Computed properties of MoSiO4 (Cmmm)

The starting structure is that of SiO2 (P4_2/mnm), with half of the Si replaced by Mo in one ordered arrangement.

The geometry is from PBEsol (VASP, 520 eV cutoff) under symmetry constraints. Values from the machine-learned potential PET-OMAD-S follow a separate relaxation.

Computing times, on virtual CPUs of a shared server
Method | k-points | One run
PBEsol (VASP) | 8×8×13 | 93 s on 1 CPU
PET-OMAD-S | n/a | under 1 s on 1 CPU
One run is the wall time to compute the 6-atom cell from scratch, at fixed geometry with those k-points, plus any analysis of its bands, orbitals and charges, which differs between methods.

The density of states is a broadened average over interpolated bands, and can be 20% or more from the value at the Fermi level itself.

{"space_group": "Cmmm (No. 65)", "abc_angstrom": [6.343, 6.548, 2.686], "angles": [90, 90, 90], "sites": [["O", "4g", 0.3136, 0, 0], ["O", "4j", 0, 0.2305, 0.5], ["Si", "2c", 0, 0.5, 0.5], ["Mo", "2a", 0, 0, 0]]}

At 0 K, PBEsol finds no imaginary vibration at the zone centre.

Property | PBEsol | PET-OMAD-S
Formation energy (eV/atom) | −2.347 | n/a
Volume per atom (Å³) | 9.30 | 9.31
Bulk modulus (GPa) | 294 | 276
Density of states at E_F (states/eV per atom) | 0.33 | n/a
Shear modulus (GPa) | 163 | 159
Highest phonon at Γ (cm⁻¹) | 878 | 863

It has no band gap in PBEsol, and the states at the Fermi level are mainly Mo d.